Relaxed structures from a DFT study of As on O's site in HfO2 (P21/c)

They can include metastable forms and reference structures, such as a clean host or a free molecule. Learned potentials proposed many of the starting structures, and made any amorphous part.

A periodic cell (AsHf48O95, charge +1), relaxed in r2SCAN:
144
Lattice="-4.249 10.3634 -5.2171 -4.249 -10.3634 -5.2171 -6.8419 0 10.4537" pbc="T T T"
Hf -7.708 0.117 -8.995
O -9.159 1.3 -7.895
O -8.661 -1.319 -7.718
As -6.248 2.049 -7.461
O -6.844 -4.286 -7.035
Hf -10.283 -0.236 -6.733
Hf -8.011 -2.794 -6.302
Hf -8.349 2.495 -6.228
O -6.332 -1.606 -6.003
O -6.384 3.463 -5.975
O -4.483 6.435 -5.358
O -4.492 -9.123 -5.319
O -4.482 -3.93 -5.336
O -9.711 1.241 -5.295
O -4.435 1.241 -5.344
O -9.118 -1.25 -5.107
O -7.304 1.655 -4.533
O -7.27 -3.446 -4.436
O -7.3 6.892 -4.416
Hf -5.591 -7.524 -4.122
Hf -10.692 -2.364 -4.123
Hf -5.564 -2.346 -4.129
Hf -5.578 2.795 -4.12
Hf -5.603 7.954 -4.148
Hf -8.481 -4.935 -3.711
Hf -3.332 -4.945 -3.7
Hf -8.468 0.214 -3.69
Hf -3.337 0.236 -3.702
Hf -8.478 5.415 -3.655
Hf -3.351 5.394 -3.707
O -6.785 -6.027 -3.424
O -11.859 -0.861 -3.404
O -6.758 -0.885 -3.386
O -6.774 4.278 -3.407
O -10.046 -3.828 -2.723
O -4.927 -3.807 -2.721
O -10.025 1.348 -2.717
O -4.92 1.343 -2.737
O -4.917 6.523 -2.738
O -4.541 -6.45 -2.476
O -9.555 -1.316 -2.482
O -4.427 -1.31 -2.499
O -9.569 3.859 -2.466
O -4.433 3.854 -2.497
O -7.748 -4.263 -1.821
O -2.622 -4.34 -1.788
O -12.828 0.893 -1.814
O -7.69 0.913 -1.844
O -2.604 0.887 -1.813
O -7.71 6.063 -1.802
Hf -6.068 -5.325 -1.528
Hf -11.118 -0.188 -1.513
Hf -6.002 -0.211 -1.523
Hf -5.993 4.972 -1.523
Hf -8.914 -2.772 -1.067
Hf -3.796 -2.802 -1.101
Hf -8.875 2.391 -1.092
Hf -3.777 2.383 -1.084
Hf -8.901 7.554 -1.07
O -7.164 -6.898 -0.801
O -12.313 -1.676 -0.762
O -7.196 -1.686 -0.778
O -2.069 -1.733 -0.824
O -7.163 3.488 -0.794
O -2.057 3.476 -0.788
O -7.182 8.632 -0.798
O -10.475 -3.898 -0.101
O -5.358 -3.904 -0.114
O -10.42 1.277 -0.142
O -5.329 1.266 -0.122
O -10.468 6.442 -0.091
O -5.339 6.454 -0.125
O -9.968 -6.416 0.129
O -4.858 -1.254 0.109
O -9.99 -1.247 0.122
O -9.943 3.939 0.128
O -4.855 3.941 0.11
O -4.931 -6.392 0.172
O -8.18 -8.618 0.823
O -13.273 -3.453 0.814
O -8.148 -3.461 0.814
O -13.202 1.544 0.777
O -8.089 1.712 0.773
O -3.024 1.723 0.809
O -8.146 6.901 0.813
Hf -6.502 -7.546 1.148
Hf -11.564 -2.361 1.101
Hf -6.416 -2.38 1.091
Hf -11.494 2.804 1.097
Hf -6.411 2.823 1.089
Hf -9.34 -4.944 1.54
Hf -9.225 0.207 1.486
Hf -4.212 0.217 1.519
Hf -9.312 5.398 1.536
O -12.623 4.497 1.701
O -7.637 -6.041 1.844
O -7.548 -0.887 1.834
O -2.48 -0.874 1.796
O -7.597 4.312 1.819
O -12.776 -0.868 1.903
O -10.642 1.285 2.438
O -10.903 -3.845 2.505
O -5.792 -3.849 2.518
O -5.757 1.343 2.493
O -10.88 6.528 2.52
O -10.367 -1.365 2.718
O -5.25 -1.343 2.729
O -10.374 3.857 2.74
O -5.285 3.866 2.731
O -10.411 9.037 2.738
O -10.415 -6.514 2.754
O -8.593 -4.325 3.449
O -8.489 0.868 3.442
O -3.472 0.869 3.42
O -8.566 6.065 3.425
Hf -11.978 -5.387 3.71
Hf -6.877 -5.402 3.738
Hf -11.828 -0.281 3.7
Hf -6.822 -0.224 3.717
Hf -11.954 4.993 3.669
Hf -6.848 4.979 3.704
Hf -9.763 -7.992 4.146
Hf -9.696 2.361 4.122
Hf -4.644 2.384 4.131
Hf -9.743 7.551 4.132
Hf -9.73 -2.818 4.158
O -8.038 -6.932 4.439
O -8.014 -1.733 4.423
O -8.023 3.48 4.43
O -6.199 1.265 5.118
O -5.714 -1.257 5.35
O -10.886 3.915 5.338
O -10.866 9.087 5.325
O -10.824 -6.46 5.385
O -10.81 -1.266 5.352
O -8.994 1.734 6.035
O -9.045 -3.393 6.066
Hf -7.292 -2.368 6.316
Hf -7.286 2.818 6.319
Hf -5.082 0.221 6.755
O -8.461 -0.845 7.026
O -8.479 4.315 7.04
O -6.649 1.342 7.735
Hf -7.748 -0.217 8.901

A periodic cell (AsHf24O47, charge +1), relaxed in r2SCAN:
72
Lattice="5.9776 -5.1817 -5.2301 5.9776 5.1817 -5.2301 3.3847 0 10.4407" pbc="T T T"
O 8.497 0.886 -7.042
Hf 10.2 -0.172 -6.686
Hf 7.274 -2.759 -6.334
Hf 7.315 2.379 -6.325
O 8.99 -1.692 -6.045
O 10.659 1.367 -5.321
O 11.216 -1.302 -5.079
O 6.215 -1.238 -5.125
O 6.185 3.92 -5.093
O 8.008 -3.432 -4.406
O 7.976 1.799 -4.386
Hf 9.727 -2.373 -4.14
Hf 9.717 2.815 -4.105
Hf 11.992 0.19 -3.78
Hf 6.861 0.239 -3.707
O 8.577 -0.825 -3.466
O 5.367 -3.733 -2.782
O 10.387 1.295 -2.724
O 5.333 1.537 -2.73
O 10.879 -1.356 -2.525
O 5.714 -1.194 -2.524
O 6.151 4.154 -2.214
O 12.734 0.819 -1.875
O 7.543 0.753 -1.769
O 2.465 0.924 -1.832
Hf 9.33 -0.231 -1.552
Hf 14.444 -0.223 -1.595
Hf 4.149 -0.134 -1.523
Hf 6.251 -2.588 -1.08
Hf 11.589 2.286 -1.124
Hf 6.526 2.353 -1.07
As 7.215 -4.92 -0.981
O 8.455 3.113 -0.957
O 8.157 -1.825 -0.923
O 3.009 -1.657 -0.795
O 10.058 1.165 -0.095
O 4.879 1.276 -0.125
O 10.479 -1.305 0.087
O 5.294 -1.193 0.106
O 7.098 -3.306 0.839
O 12.344 1.683 0.771
O 7.187 1.763 0.813
Hf 8.886 -2.377 1.041
Hf 8.96 2.756 1.052
Hf 0.87 0.233 1.403
Hf 6.032 0.238 1.489
Hf 11.17 0.181 1.512
O 7.778 -0.799 1.715
O 7.761 4.279 1.746
O 13.005 -0.864 1.834
O 2.647 -0.754 1.825
O 9.516 -3.839 2.444
O 4.436 1.298 2.492
O 9.597 1.321 2.468
O 5.041 -1.422 2.659
O 10.055 -1.331 2.688
O 10.059 3.85 2.713
O 6.731 0.842 3.4
Hf 8.466 -0.216 3.648
Hf 3.624 -0.329 3.693
Hf 5.542 2.376 4.084
O 7.318 -1.754 4.348
O 7.272 3.443 4.342
O 9.115 -3.929 5.04
O 4 1.209 5.077
O 9.099 1.252 5.06
O 4.595 -1.292 5.332
O 6.279 1.722 5.983
Hf 7.962 2.748 6.185
Hf 8.015 -2.325 6.267
Hf 5.112 0.215 6.736
O 6.842 -0.825 7.004

A periodic cell (AsHf48O95, charge +3), relaxed in r2SCAN:
144
Lattice="-4.249 10.3634 -5.2171 -4.249 -10.3634 -5.2171 -6.8419 0 10.4537" pbc="T T T"
Hf -7.627 0.122 -9.017
O -8.877 1.32 -7.826
O -8.643 -1.339 -7.683
O -6.887 -4.334 -6.988
Hf -10.276 -0.249 -6.694
Hf -8.109 -2.879 -6.299
Hf -8.187 2.556 -6.199
O -6.318 -1.763 -6.068
O -6.31 3.31 -6.105
As -6.935 0.004 -5.536
O -4.505 -9.13 -5.313
O -4.501 -3.923 -5.318
O -9.714 1.293 -5.266
O -4.501 6.432 -5.327
O -9.276 -1.342 -5.046
O -7.306 -3.416 -4.38
O -7.313 1.764 -4.367
Hf -5.568 -7.553 -4.121
Hf -5.514 -2.474 -4.145
Hf -10.777 -2.41 -4.095
Hf -5.539 2.825 -4.124
Hf -5.605 7.963 -4.134
O -6.704 -0.679 -3.773
Hf -8.487 -4.968 -3.688
Hf -3.337 -4.984 -3.674
Hf -3.314 0.239 -3.693
Hf -8.477 5.422 -3.663
Hf -3.354 5.397 -3.686
Hf -8.704 0.209 -3.647
O -6.741 4.322 -3.458
O -6.757 -6.038 -3.425
O -11.896 -0.876 -3.365
O -4.919 -3.855 -2.717
O -10.05 -3.834 -2.701
O -4.928 1.344 -2.741
O -10.128 1.365 -2.672
O -4.944 6.512 -2.714
O -4.493 -6.488 -2.471
O -9.586 -1.311 -2.464
O -4.541 -1.341 -2.533
O -9.558 3.85 -2.49
O -4.437 3.844 -2.496
O -2.637 -4.357 -1.763
O -7.759 -4.303 -1.801
O -7.762 0.834 -1.843
O -2.631 0.855 -1.801
O -7.736 6.038 -1.801
O -12.881 0.858 -1.749
Hf -6.075 -5.359 -1.524
Hf -11.174 -0.211 -1.464
Hf -5.992 -0.143 -1.515
Hf -6.025 4.944 -1.525
Hf -8.91 -2.78 -1.069
Hf -3.805 -2.801 -1.083
Hf -8.905 2.384 -1.08
Hf -3.769 2.388 -1.071
Hf -8.935 7.547 -1.084
O -7.159 -1.71 -0.9
O -7.192 -6.892 -0.79
O -2.086 -1.732 -0.81
O -7.175 3.442 -0.817
O -2.047 3.441 -0.783
O -7.234 8.635 -0.806
O -12.354 -1.688 -0.717
O -10.496 -3.89 -0.082
O -5.364 -3.921 -0.115
O -10.46 1.259 -0.092
O -5.341 1.251 -0.12
O -10.498 6.42 -0.099
O -5.378 6.392 -0.1
O -9.966 -6.413 0.13
O -4.899 -6.42 0.132
O -10.002 -1.248 0.12
O -4.863 -1.241 0.103
O -9.981 3.908 0.125
O -4.861 3.908 0.117
O -8.206 -8.629 0.841
O -8.159 -3.432 0.804
O -3.075 -3.434 0.82
O -8.123 1.727 0.788
O -3.015 1.712 0.823
O -8.206 6.875 0.802
O -13.298 -3.429 0.863
O -13.284 1.695 0.901
Hf -6.525 -7.539 1.125
Hf -11.565 -2.381 1.113
Hf -6.424 -2.373 1.066
Hf -11.559 2.796 1.094
Hf -6.423 2.825 1.099
Hf -9.345 -4.944 1.532
Hf -9.249 0.22 1.468
Hf -4.205 0.211 1.542
Hf -9.347 5.371 1.541
O -7.636 -6.023 1.823
O -7.562 -0.844 1.768
O -2.451 -0.845 1.824
O -12.723 4.309 1.822
O -7.614 4.307 1.821
O -12.701 -0.763 1.971
O -10.924 -3.862 2.53
O -5.803 -3.838 2.499
O -10.855 1.318 2.495
O -5.768 1.341 2.5
O -10.917 6.484 2.521
O -10.277 -1.424 2.676
O -5.29 -1.333 2.724
O -10.419 3.827 2.739
O -5.296 3.86 2.732
O -10.432 9.005 2.744
O -10.417 -6.521 2.756
O -8.589 -4.348 3.433
O -8.605 0.831 3.426
O -3.442 0.89 3.422
O -8.586 6.056 3.434
Hf -11.989 -5.406 3.709
Hf -6.868 -5.414 3.716
Hf -11.565 -0.21 3.669
Hf -6.856 -0.223 3.706
Hf -11.989 4.949 3.706
Hf -6.854 4.988 3.708
Hf -4.661 2.376 4.14
Hf -9.779 7.526 4.146
Hf -9.78 -7.986 4.167
Hf -9.7 -2.866 4.156
Hf -9.682 2.418 4.153
O -8.053 -6.927 4.44
O -8.021 -1.746 4.416
O -8.008 3.479 4.441
O -11.188 1.275 5.116
O -6.228 1.256 5.108
O -10.792 -1.278 5.324
O -5.74 -1.261 5.35
O -10.866 3.935 5.341
O -10.872 9.088 5.335
O -10.849 -6.444 5.378
O -9.023 -3.476 6.058
O -8.974 1.742 6.064
Hf -7.291 -2.393 6.323
Hf -7.269 2.818 6.338
Hf -5.11 0.209 6.766
O -8.486 -0.885 7.035
O -8.48 4.321 7.047
O -6.665 1.329 7.742
Hf -7.753 -0.228 8.912

A periodic cell (AsHf24O47, charge +3), relaxed in r2SCAN:
72
Lattice="5.9776 -5.1817 -5.2301 5.9776 5.1817 -5.2301 3.3847 0 10.4407" pbc="T T T"
O 8.517 0.892 -7.066
Hf 10.164 -0.239 -6.729
Hf 7.262 -2.799 -6.346
Hf 7.301 2.359 -6.35
O 8.961 -1.725 -6.044
As 13.254 0.085 -6.02
O 10.789 1.314 -5.327
O 6.218 3.902 -5.168
O 11.177 -1.383 -5.082
O 6.213 -1.272 -5.129
O 8 -3.511 -4.417
O 8.004 1.75 -4.435
Hf 9.716 2.777 -4.154
Hf 9.667 -2.396 -4.136
Hf 11.876 0.121 -3.708
Hf 6.845 0.231 -3.743
O 8.545 -0.862 -3.434
O 5.538 -3.822 -2.696
O 10.361 1.304 -2.735
O 5.265 1.371 -2.75
O 5.731 -1.251 -2.535
O 10.856 -1.342 -2.506
O 5.883 3.889 -2.463
O 2.456 0.885 -1.852
O 12.745 0.871 -1.941
O 7.596 0.903 -1.835
Hf 4.121 -0.18 -1.568
Hf 9.301 -0.202 -1.55
Hf 14.441 -0.217 -1.623
Hf 6.284 -2.551 -1.098
Hf 6.339 2.293 -1.114
O 8.13 -1.787 -0.889
O 3.019 -1.697 -0.793
O 8.155 3.632 -0.808
O 4.86 1.213 -0.148
O 9.988 1.256 -0.136
O 5.346 -1.251 0.083
O 10.461 -1.269 0.08
O 7.328 -3.666 0.607
O 7.241 1.712 0.708
O 12.35 1.652 0.747
Hf 8.967 -2.385 1.032
Hf 8.969 2.771 1.096
Hf 0.865 0.133 1.374
Hf 6.101 0.238 1.445
Hf 11.149 0.19 1.503
O 7.739 -0.934 1.732
O 12.895 -0.874 1.815
O 7.682 4.236 1.755
O 2.64 -0.81 1.868
O 9.537 -3.858 2.419
O 4.481 1.31 2.442
O 9.573 1.31 2.465
O 5.054 -1.425 2.632
O 10.047 -1.344 2.688
O 10.032 3.836 2.665
O 6.756 0.853 3.35
Hf 3.739 -0.243 3.584
Hf 8.474 -0.242 3.666
Hf 5.625 -2.882 4.112
Hf 5.622 2.404 4.096
O 7.308 -1.741 4.394
O 7.292 3.487 4.389
O 4.07 1.232 5.036
O 9.09 -3.956 5.05
O 9.109 1.242 5.06
O 4.542 -1.297 5.274
O 6.327 1.723 5.982
Hf 8.039 -2.38 6.262
Hf 8.016 2.792 6.257
Hf 5.153 0.211 6.698
O 6.829 -0.899 6.995

A periodic cell (AsHf24O47, charge +2, atomic moments summing to 0.8 μB), relaxed in r2SCAN:
72
Lattice="5.9776 -5.1817 -5.2301 5.9776 5.1817 -5.2301 3.3847 0 10.4407" pbc="T T T"
O 8.519 0.881 -7.049
Hf 10.182 -0.208 -6.691
Hf 7.287 -2.781 -6.336
Hf 7.33 2.369 -6.329
O 8.995 -1.713 -6.042
O 10.741 1.324 -5.337
O 6.241 -1.254 -5.117
O 11.217 -1.331 -5.074
O 6.22 3.903 -5.102
O 8.03 -3.461 -4.406
O 8.015 1.776 -4.403
Hf 9.728 -2.379 -4.132
Hf 9.749 2.792 -4.131
Hf 11.984 0.174 -3.755
Hf 6.881 0.236 -3.711
O 8.592 -0.831 -3.456
O 5.496 -3.754 -2.74
O 10.404 1.305 -2.728
O 5.336 1.508 -2.735
O 10.897 -1.348 -2.52
O 5.751 -1.207 -2.512
O 6.139 4.122 -2.221
O 12.752 0.814 -1.874
O 7.592 0.807 -1.778
O 2.485 0.905 -1.839
Hf 9.354 -0.217 -1.551
Hf 14.468 -0.222 -1.598
Hf 4.162 -0.162 -1.534
Hf 6.314 -2.59 -1.065
Hf 6.461 2.313 -1.069
As 7.268 -5.083 -0.908
O 8.195 -1.832 -0.932
O 8.317 3.331 -0.911
O 3.037 -1.681 -0.799
O 4.89 1.243 -0.125
O 10.043 1.221 -0.113
O 10.501 -1.278 0.085
O 5.341 -1.223 0.091
O 7.148 -3.351 0.805
O 7.226 1.747 0.791
O 12.372 1.674 0.776
Hf 8.925 -2.385 1.04
Hf 8.983 2.77 1.075
Hf 0.904 0.194 1.393
Hf 6.084 0.232 1.474
Hf 11.182 0.186 1.505
O 7.804 -0.822 1.715
O 7.772 4.285 1.743
O 13.021 -0.868 1.829
O 2.69 -0.772 1.824
O 9.542 -3.849 2.439
O 4.473 1.306 2.478
O 9.613 1.318 2.468
O 5.075 -1.426 2.65
O 10.078 -1.339 2.69
O 10.075 3.841 2.698
O 6.746 0.828 3.395
Hf 3.712 -0.284 3.641
Hf 8.49 -0.226 3.656
Hf 5.654 -2.893 4.114
Hf 5.58 2.391 4.082
O 7.307 3.437 4.339
O 7.353 -1.763 4.365
O 9.132 -3.948 5.05
O 4.038 1.218 5.066
O 9.124 1.241 5.063
O 4.596 -1.292 5.303
O 6.302 1.722 5.979
Hf 7.983 2.743 6.184
Hf 8.061 -2.349 6.28
Hf 5.146 0.207 6.728
O 6.87 -0.847 6.996

A periodic cell (AsHf24O47, charge +5), relaxed in r2SCAN:
72
Lattice="5.9776 -5.1817 -5.2301 5.9776 5.1817 -5.2301 3.3847 0 10.4407" pbc="T T T"
O 8.542 0.882 -7.067
Hf 10.22 -0.232 -6.786
Hf 7.294 2.349 -6.366
Hf 7.309 -2.776 -6.312
O 9.05 -1.74 -6.047
O 10.798 1.312 -5.31
O 11.362 -1.191 -5.153
O 6.183 3.902 -5.188
O 6.249 -1.268 -5.112
O 8.033 -3.494 -4.373
O 7.985 1.763 -4.436
Hf 9.715 -2.407 -4.181
Hf 9.687 2.793 -4.223
Hf 6.86 0.215 -3.727
Hf 11.643 0.213 -3.593
O 8.596 -0.838 -3.442
O 5.27 1.369 -2.761
O 5.591 -3.861 -2.65
O 10.271 1.343 -2.67
O 10.855 -1.353 -2.537
O 5.746 -1.282 -2.526
O 5.872 3.866 -2.538
O 12.679 0.726 -1.865
O 7.552 0.828 -1.754
O 2.465 0.869 -1.829
Hf 4.186 -0.139 -1.554
Hf 14.487 -0.147 -1.574
Hf 9.235 -0.263 -1.513
Hf 6.271 -2.582 -1.065
Hf 6.434 2.402 -1.136
O 8.145 -1.912 -0.881
O 8.281 3.532 -0.865
O 3.004 -1.681 -0.816
As 7.83 -4.891 -0.088
O 10.023 1.195 -0.098
O 4.91 1.315 -0.137
O 10.454 -1.346 0.066
O 5.328 -1.191 0.051
O 12.383 1.658 0.782
O 7.223 1.851 0.802
O 7.134 -3.441 0.889
Hf 9.044 2.685 1.016
Hf 8.962 -2.309 1.141
Hf 0.849 0.108 1.382
Hf 6.12 0.283 1.424
O 7.788 4.54 1.425
Hf 11.175 0.168 1.517
O 7.81 -0.794 1.689
O 12.899 -0.9 1.76
O 2.642 -0.802 1.879
O 9.535 -3.823 2.496
O 4.46 1.294 2.494
O 9.596 1.307 2.479
O 5.143 -1.48 2.564
O 9.955 3.843 2.625
O 10.073 -1.327 2.711
O 6.705 0.779 3.389
Hf 3.815 -0.409 3.474
Hf 8.481 -0.217 3.686
Hf 5.675 2.425 4.057
Hf 5.687 -2.899 4.162
O 7.349 3.403 4.223
O 7.389 -1.808 4.364
O 9.123 -3.963 5.089
O 9.097 1.239 5.068
O 4.657 -1.339 5.245
O 3.611 0.972 5.168
O 6.178 1.726 5.928
Hf 8.016 2.749 6.244
Hf 8.075 -2.374 6.288
Hf 5.168 0.152 6.766
O 6.865 -0.877 6.998

A periodic cell (AsHf48O95, charge +5), relaxed in r2SCAN:
144
Lattice="-4.249 10.3634 -5.2171 -4.249 -10.3634 -5.2171 -6.8419 0 10.4537" pbc="T T T"
Hf -7.64 0.117 -9.037
O -8.877 1.326 -7.833
O -8.603 -1.31 -7.699
O -6.828 -4.275 -7.025
Hf -10.241 -0.217 -6.72
Hf -8.032 -2.807 -6.316
Hf -8.203 2.602 -6.239
O -6.219 -1.633 -6.039
O -6.333 3.302 -6.049
O -4.497 -9.142 -5.318
O -4.474 -3.938 -5.323
As -6.663 0.324 -5.259
O -9.629 1.302 -5.252
O -4.492 6.386 -5.326
O -4.932 0.965 -5.24
O -9.103 -1.204 -5.082
O -7.255 -3.383 -4.409
O -7.318 6.928 -4.402
O -7.33 1.758 -4.282
Hf -5.467 -2.485 -4.176
Hf -5.57 -7.541 -4.14
Hf -10.727 -2.383 -4.13
Hf -5.598 7.961 -4.139
Hf -5.529 2.913 -4.034
O -6.714 -0.625 -3.752
Hf -3.321 -4.995 -3.679
Hf -8.459 -4.94 -3.706
Hf -8.488 5.437 -3.654
Hf -3.34 5.403 -3.688
Hf -3.33 0.15 -3.635
Hf -8.8 0.225 -3.518
O -6.743 -6.017 -3.44
O -11.844 -0.834 -3.39
O -6.74 4.35 -3.43
O -10.034 -3.827 -2.721
O -4.894 -3.847 -2.723
O -4.928 1.385 -2.693
O -4.91 6.539 -2.71
O -10.169 1.392 -2.634
O -4.493 -6.48 -2.489
O -9.591 -1.315 -2.465
O -4.555 -1.323 -2.548
O -9.542 3.861 -2.491
O -4.424 3.889 -2.481
O -2.627 -4.372 -1.762
O -7.741 -4.288 -1.821
O -7.787 0.835 -1.797
O -2.621 0.842 -1.808
O -7.719 6.067 -1.793
O -12.914 0.836 -1.742
Hf -6.069 -5.341 -1.534
Hf -5.988 -0.13 -1.475
Hf -6.007 5 -1.499
Hf -11.211 -0.211 -1.442
Hf -8.885 -2.784 -1.07
Hf -3.791 -2.81 -1.082
Hf -3.76 2.391 -1.068
Hf -8.903 7.572 -1.078
Hf -8.898 2.432 -1.045
O -7.154 -1.703 -0.905
O -7.187 -6.884 -0.798
O -12.339 -1.738 -0.767
O -2.076 -1.745 -0.822
O -7.153 3.462 -0.82
O -2.042 3.454 -0.796
O -7.155 8.646 -0.802
O -10.466 -3.921 -0.11
O -5.361 -3.91 -0.114
O -10.452 1.256 -0.064
O -5.336 1.266 -0.098
O -10.45 6.425 -0.098
O -5.317 6.469 -0.113
O -10.012 -6.443 0.127
O -4.893 -6.399 0.125
O -9.999 -1.256 0.095
O -4.855 -1.233 0.093
O -9.977 3.913 0.123
O -4.851 3.946 0.112
O -8.198 -8.627 0.826
O -13.27 -3.477 0.813
O -8.152 -3.441 0.8
O -3.009 1.722 0.811
O -8.119 1.759 0.809
O -8.159 6.913 0.821
O -13.269 1.663 0.909
Hf -11.529 -2.47 1.029
Hf -6.524 -7.524 1.105
Hf -6.411 -2.38 1.065
Hf -11.559 2.773 1.095
Hf -6.396 2.834 1.098
Hf -9.218 0.218 1.444
Hf -9.329 -4.979 1.522
Hf -4.189 0.214 1.544
Hf -9.319 5.385 1.527
O -7.531 -0.831 1.741
O -7.618 -6.031 1.822
O -2.428 -0.839 1.816
O -12.735 4.268 1.84
O -7.59 4.322 1.797
O -12.69 -0.858 1.895
O -10.894 -3.893 2.505
O -5.794 -3.83 2.508
O -5.751 1.347 2.509
O -10.909 6.469 2.517
O -10.208 -1.48 2.621
O -10.89 1.271 2.558
O -10.421 -6.553 2.726
O -5.264 -1.327 2.721
O -10.409 3.817 2.715
O -5.274 3.869 2.721
O -10.418 8.992 2.724
O -8.574 -4.392 3.425
O -8.604 0.812 3.402
O -3.417 0.903 3.418
O -8.582 6.026 3.424
Hf -11.564 -0.419 3.506
Hf -11.966 -5.409 3.685
Hf -6.848 -5.417 3.721
Hf -6.841 -0.226 3.693
Hf -11.992 4.927 3.698
Hf -6.835 4.988 3.671
Hf -9.646 2.429 4.086
Hf -4.66 2.375 4.132
Hf -9.784 7.498 4.125
Hf -9.781 -7.982 4.163
Hf -9.642 -2.904 4.165
O -8.043 -6.942 4.446
O -7.976 -1.774 4.398
O -8.005 3.428 4.375
O -6.248 1.249 5.107
O -10.702 -1.323 5.284
O -5.708 -1.256 5.341
O -10.874 3.852 5.329
O -10.859 9.067 5.318
O -10.835 -6.453 5.36
O -9.189 1.707 5.966
O -8.978 -3.509 6.05
Hf -7.258 -2.403 6.315
Hf -7.307 2.78 6.318
Hf -5.099 0.205 6.752
O -8.484 -0.903 7.034
O -8.499 4.272 7.029
O -6.697 1.314 7.713
Hf -7.733 -0.243 8.91

A periodic cell (AsHf24O47, charge +5), relaxed in r2SCAN:
72
Lattice="5.9776 -5.1817 -5.2301 5.9776 5.1817 -5.2301 3.3847 0 10.4407" pbc="T T T"
O 8.481 0.847 -7.052
Hf 10.171 -0.237 -6.808
Hf 7.302 2.328 -6.314
O 9.021 -1.775 -6.042
O 10.704 1.267 -5.285
O 11.422 -1.189 -5.226
O 6.179 3.845 -5.151
O 6.261 -1.296 -5.1
Hf 9.941 -2.198 -4.283
O 7.931 1.782 -4.336
Hf 9.639 2.785 -4.077
O 8.024 -3.313 -3.933
Hf 6.869 0.161 -3.683
Hf 12.053 0.216 -3.718
O 8.71 -0.745 -3.537
O 5.294 1.302 -2.681
O 10.444 1.33 -2.696
O 5.491 -3.928 -2.61
O 11.002 -1.316 -2.574
O 5.74 -1.346 -2.475
O 5.824 3.805 -2.547
As 8.432 -3.488 -2.227
O 12.822 0.901 -1.902
O 7.606 0.734 -1.733
O 2.432 0.851 -1.696
Hf 9.425 -0.134 -1.618
Hf 4.147 -0.168 -1.504
O 8.227 -2.026 -1.28
Hf 6.468 2.307 -1.103
Hf 6.068 -2.701 -0.94
O 3.029 -1.747 -0.751
O 8.199 3.386 -0.808
O 10.051 1.213 -0.104
O 4.86 1.283 -0.051
O 10.348 -1.329 0.05
O 5.275 -1.24 0.153
O 7.203 -3.5 0.579
O 12.407 1.619 0.788
O 7.167 1.723 0.818
Hf 8.935 -2.485 1.095
Hf 8.907 2.734 1.132
Hf 0.779 -0.018 1.44
Hf 6.086 0.181 1.508
Hf 11.123 0.179 1.506
O 7.722 -0.929 1.657
O 12.84 -0.922 1.797
O 7.776 4.308 1.774
O 2.589 -0.793 1.928
O 9.547 -3.847 2.498
O 9.539 1.277 2.497
O 4.209 1.49 2.616
O 4.972 -1.375 2.75
O 10.002 -1.358 2.7
O 10.041 3.807 2.739
O 6.645 0.818 3.381
Hf 8.451 -0.208 3.693
Hf 8.487 4.926 3.671
Hf 3.564 -0.499 3.865
Hf 10.624 -2.744 4.081
Hf 5.685 -2.886 4.176
Hf 5.614 2.407 4.195
O 7.347 -1.736 4.445
O 7.282 3.446 4.418
O 9.24 -3.969 5.136
O 3.97 1.142 5.125
O 9.079 1.195 5.105
O 4.578 -1.375 5.407
O 6.265 1.706 6.054
Hf 8.063 -2.378 6.32
Hf 8.011 2.711 6.315
Hf 5.149 0.152 6.804
O 6.855 -0.889 7.063

A periodic cell (AsHf24O47, charge +5), relaxed in r2SCAN:
72
Lattice="5.9776 -5.1817 -5.2301 5.9776 5.1817 -5.2301 3.3847 0 10.4407" pbc="T T T"
O 8.443 0.908 -7.046
Hf 10.056 -0.125 -6.791
Hf 7.293 -2.746 -6.356
Hf 7.252 2.393 -6.307
O 9.135 -1.717 -6.011
O 10.753 1.309 -5.312
O 11.642 -1.103 -5.208
O 6.245 -1.26 -5.132
O 6.162 3.911 -5.128
O 8.029 -3.434 -4.375
O 7.974 1.791 -4.368
Hf 9.686 -2.398 -4.131
Hf 9.685 2.81 -4.129
Hf 6.857 0.194 -3.741
O 8.604 -0.824 -3.475
Hf 11.929 0.322 -3.549
O 5.28 1.411 -2.753
O 5.587 -3.853 -2.657
O 10.35 1.368 -2.657
O 10.893 -1.332 -2.586
O 5.717 -1.268 -2.514
O 6.079 3.99 -2.333
O 7.572 0.736 -1.78
O 2.461 0.919 -1.827
O 12.723 0.859 -1.775
Hf 4.109 -0.188 -1.553
Hf 14.446 -0.199 -1.593
Hf 9.335 -0.248 -1.544
Hf 6.393 2.122 -1.131
Hf 6.3 -2.581 -1.002
As 7 4.811 -0.96
O 8.179 -1.894 -0.949
O 8.167 3.478 -0.865
O 2.963 -1.649 -0.728
O 9.973 1.243 -0.086
O 4.855 1.283 -0.117
O 10.461 -1.275 0.053
O 5.308 -1.209 0.093
O 7.116 -3.418 0.795
O 7.209 1.735 0.755
O 12.344 1.688 0.827
Hf 8.906 -2.413 1.041
Hf 8.935 2.777 1.144
Hf 0.856 0.202 1.3
Hf 6.099 0.227 1.493
Hf 11.094 0.197 1.477
O 7.78 -0.86 1.727
O 7.735 4.382 1.703
O 12.961 -0.843 1.795
O 2.604 -0.706 1.967
O 9.528 -3.83 2.461
O 4.457 1.321 2.477
O 9.549 1.332 2.491
O 5.054 -1.386 2.678
O 10.083 -1.322 2.687
O 10.022 3.849 2.709
O 6.718 0.826 3.397
Hf 3.761 -0.248 3.624
Hf 8.466 -0.227 3.668
Hf 5.569 2.403 4.077
Hf 5.608 -2.838 4.211
O 7.291 3.428 4.316
O 7.31 -1.724 4.435
O 9.136 -3.912 5.045
O 3.978 1.209 5.065
O 9.093 1.241 5.077
O 4.508 -1.304 5.315
O 6.25 1.729 5.974
Hf 7.932 2.724 6.183
Hf 8.039 -2.339 6.289
Hf 5.106 0.212 6.739
O 6.813 -0.873 7.029
